Relaxed structures: Ti2BSn

In Ti2BSn, every B atom was replaced by C, Al or P. Each began in the structure of Ti2BSn, and the atoms and the lattice relaxed within its symmetry.

Ti2CSn (P63/mmc), relaxed in PBEsol (Quantum ESPRESSO):
{"group": "P6_3/mmc", "cell": {"a": 3.139, "c": 13.636}, "sites": [["C", "2a", 0, 0, 0], ["Sn", "2d", "1/3", "2/3", 0.75], ["Ti", "4f", "1/3", "2/3", 0.081]]}

Ti2PSn (P63/mmc), held on the lattice of Ti2BSn, relaxed in PBEsol (Quantum ESPRESSO):
{"group": "P6_3/mmc", "cell": {"a": 3.222, "c": 13.845}, "sites": [["P", "2a", 0, 0, 0], ["Sn", "2d", "1/3", "2/3", 0.75], ["Ti", "4f", "1/3", "2/3", 0.0992]]}
